Monoclinic MgMnOSe from first principles

MgMnOSe was built from MgMnOS (R3m; itself made from MgO by substitution) by replacing S by Se.

The geometry is from PBE (VASP, 520 eV cutoff) under symmetry constraints. Values from the machine-learned potential MACE-MPA-0 follow a separate relaxation.

Computing times, on virtual CPUs of a shared server
Method | k-points | One run
PBE (VASP) | 13×7×7 | 3.1 min on 8 CPUs
MACE-MPA-0 | n/a | under 1 s on 1 CPU
One run is the wall time to compute the 8-atom cell from scratch, at fixed geometry with those k-points, plus any analysis of its bands, orbitals and charges, which differs between methods.

To within 0.02 Å, the relaxed crystal has the higher symmetry Cm. In a test of crystals so near a higher symmetry, about one in twenty had stopped over 1 meV per atom short of its minimum. The formation energy's elemental references include antiferromagnetic fcc Mn. Bulk MgMnOSe was computed with one antiparallel order, which can lower its symmetry. At its relaxed geometry under PBE, the parallel order ends about 155 meV per magnetic atom higher, and no other order was tried.

The crystal is monoclinic (Pm). Its primitive cell in POSCAR format:
MgMnOSe
1.0
0 3.3152 0
6.2538 0 -0.0144
2.605 0 -5.9304
O Mg Se Mn
2 2 2 2
Direct
0 0.7204 0.7132
0.5 0.2205 0.7132
0.5 0.9655 0.5725
0 0.4655 0.5724
0 0.2599 0.2337
0.5 0.76 0.2335
0 0.0542 0.9808
0.5 0.554 0.9808

Mg has 3 O at 2.13 to 2.19 and 2 Se at 2.77 Å; Mn has 2 O at 2.32 and 3 Se at 2.46 to 2.53 Å.

Property | Method and value
Formation energy (eV/atom) | PBE gives −1.204
Volume per atom (Å³) | PBE gives 15.35, MACE-MPA-0 gives 15.87

It has no band gap in PBE.

At 0 K, MACE-MPA-0 finds it unstable against strain.